Relaxed structures: Li7TaO6

In Li7TaO6, every Li atom was replaced by Na, K or Ag. Each began in the structure of Li7TaO6, and the atoms and the lattice relaxed within its symmetry.

Li7TaO6 (R3), relaxed in optB88-vdW (VASP):
{"group": "R3", "cell": {"a": 5.563, "c": 14.687}, "sites": [["Li", "3a", 0, 0, 0.0003], ["Li", "9b", 0.0566, 0.3401, 0.8725], ["Li", "9b", 0.0631, 0.6832, 0.1029], ["O", "9b", 0.0097, 0.7149, 0.5726], ["O", "9b", 0.0204, 0.388, 0.4018], ["Ta", "3a", 0, 0, 0.6533]]}

Na7TaO6 (R3), relaxed in PBEsol (our DFT code):
{"group": "R3", "cell": {"a": 6.408, "c": 15.376}, "sites": [["Na", "3a", 0, 0, 0.002], ["Na", "9b", 0.0676, 0.3397, 0.8812], ["Na", "9b", 0.0821, 0.6875, 0.0933], ["O", "9b", 0.0007, 0.7413, 0.58], ["O", "9b", 0.0382, 0.2848, 0.7279], ["Ta", "3a", 0, 0, 0.6534]]}

Na7TaO6 (R3), relaxed in OFR2 (VASP):
{"group": "R3", "cell": {"a": 6.395, "c": 15.296}, "sites": [["Na", "3a", 0, 0, 0.001], ["Na", "9b", 0.068, 0.3401, 0.8812], ["Na", "9b", 0.0822, 0.6881, 0.0932], ["O", "9b", 0.0016, 0.7404, 0.58], ["O", "9b", 0.0383, 0.2863, 0.7283], ["Ta", "3a", 0, 0, 0.6537]]}

Na7TaO6 (R3), relaxed in optB88-vdW (SIESTA):
{"group": "R3", "cell": {"a": 6.465, "c": 15.426}, "sites": [["Na", "3a", 0, 0, 0.0009], ["Na", "9b", 0.0678, 0.3401, 0.8815], ["Na", "9b", 0.0835, 0.6888, 0.0928], ["O", "9b", 0.0009, 0.7406, 0.5803], ["O", "9b", 0.0378, 0.2854, 0.7281], ["Ta", "3a", 0, 0, 0.6537]]}

K7TaO6 (R3), unstable to distortion according to a learned potential, relaxed in PBEsol (our DFT code):
{"group": "R3", "cell": {"a": 7.165, "c": 16.651}, "sites": [["K", "3a", 0, 0, 0.0063], ["K", "9b", 0.0661, 0.3365, 0.8842], ["K", "9b", 0.0846, 0.6754, 0.089], ["O", "9b", 0.0428, 0.2595, 0.7224], ["O", "9b", 0.101, 0.6714, 0.2524], ["Ta", "3a", 0, 0, 0.6524]]}

K7TaO6 (R3), unstable to distortion according to a learned potential, relaxed in OFR2 (VASP):
{"group": "R3", "cell": {"a": 7.155, "c": 16.612}, "sites": [["K", "3a", 0, 0, 0.0045], ["K", "9b", 0.0678, 0.3372, 0.8837], ["K", "9b", 0.088, 0.6794, 0.089], ["O", "9b", 0.0423, 0.2604, 0.7229], ["O", "9b", 0.0994, 0.6707, 0.2527], ["Ta", "3a", 0, 0, 0.6531]]}

K7TaO6 (R3), unstable to distortion according to a learned potential, relaxed in optB88-vdW (SIESTA):
{"group": "R3", "cell": {"a": 7.226, "c": 16.643}, "sites": [["K", "3a", 0, 0, 0.0057], ["K", "9b", 0.0688, 0.3369, 0.8838], ["K", "9b", 0.0889, 0.6782, 0.0884], ["O", "9b", 0.043, 0.2607, 0.7232], ["O", "9b", 0.1005, 0.672, 0.2526], ["Ta", "3a", 0, 0, 0.6529]]}

Ag7TaO6 (R3), relaxed in PBEsol (our DFT code):
{"group": "R3", "cell": {"a": 6.554, "c": 17.43}, "sites": [["Ag", "3a", 0, 0, 0.0228], ["Ag", "9b", 0.0268, 0.5193, 0.1206], ["Ag", "9b", 0.1425, 0.3849, 0.9058], ["O", "9b", 0.0412, 0.2786, 0.693], ["O", "9b", 0.1146, 0.6949, 0.2272], ["Ta", "3a", 0, 0, 0.6401]]}

Ag7TaO6 (R3), relaxed in optB88-vdW (VASP):
{"group": "R3", "cell": {"a": 6.676, "c": 17.462}, "sites": [["Ag", "3a", 0, 0, 0.9717], ["Ag", "9b", 0.05, 0.4779, 0.4265], ["Ag", "9b", 0.1739, 0.8115, 0.2141], ["O", "9b", 0.0347, 0.786, 0.4403], ["O", "9b", 0.1027, 0.3895, 0.9739], ["Ta", "3a", 0, 0, 0.3616]]}

Ag7TaO6 (R3), relaxed in OFR2 (VASP):
{"group": "R3", "cell": {"a": 6.581, "c": 17.379}, "sites": [["Ag", "3a", 0, 0, 0.0265], ["Ag", "9b", 0.0277, 0.5206, 0.12], ["Ag", "9b", 0.1433, 0.3848, 0.906], ["O", "9b", 0.0439, 0.2793, 0.6929], ["O", "9b", 0.1165, 0.6977, 0.2267], ["Ta", "3a", 0, 0, 0.6396]]}
